Relaxed structures: TiSe

One point defect at a time was put into TiSe: Se vacancy; B interstitial. The perfect cell has 36 atoms. Its lattice was held, and the atoms relaxed.

A neutral Se vacancy in TiSe (P63/mmc), 36-atom cell, relaxed in PBEsol:
{"group": "R3m", "cell": {"a": 10.073, "c": 20.263}, "sites": [["Se", "3a", 0, 0, 0.0282], ["Se", "3a", 0, 0, 0.3607], ["Se", "9b", 0.1106, 0.2212, 0.5277], ["Se", "9b", 0.1106, 0.2212, 0.8605], ["Se", "9b", 0.1109, 0.5555, 0.8618], ["Se", "18c", 0.0051, 0.338, 0.3611], ["Ti", "9b", 0.2204, 0.4408, 0.4462], ["Ti", "9b", 0.2205, 0.1103, 0.9444], ["Ti", "9b", 0.2207, 0.4413, 0.2763], ["Ti", "9b", 0.2211, 0.4421, 0.9448], ["Ti", "9b", 0.2216, 0.4432, 0.7781], ["Ti", "9b", 0.2217, 0.1109, 0.4437]]}

A neutral B interstitial in TiSe (P63/mmc), 36-atom cell, relaxed in PBEsol:
{"group": "R3m", "cell": {"a": 10.073, "c": 20.263}, "sites": [["B", "3a", 0, 0, 0.8048], ["Se", "3a", 0, 0, 0.3008], ["Se", "3a", 0, 0, 0.6381], ["Se", "3a", 0, 0, 0.9741], ["Se", "9b", 0.2111, 0.4222, 0.4707], ["Se", "9b", 0.22, 0.11, 0.4708], ["Se", "9b", 0.2216, 0.4433, 0.8049], ["Se", "18c", 0.0016, 0.3345, 0.6378], ["Ti", "9b", 0.1059, 0.2117, 0.8852], ["Ti", "9b", 0.1066, 0.5533, 0.8873], ["Ti", "9b", 0.1069, 0.2139, 0.7243], ["Ti", "9b", 0.1084, 0.2168, 0.385], ["Ti", "9b", 0.1089, 0.5545, 0.722], ["Ti", "9b", 0.1094, 0.2188, 0.5562]]}
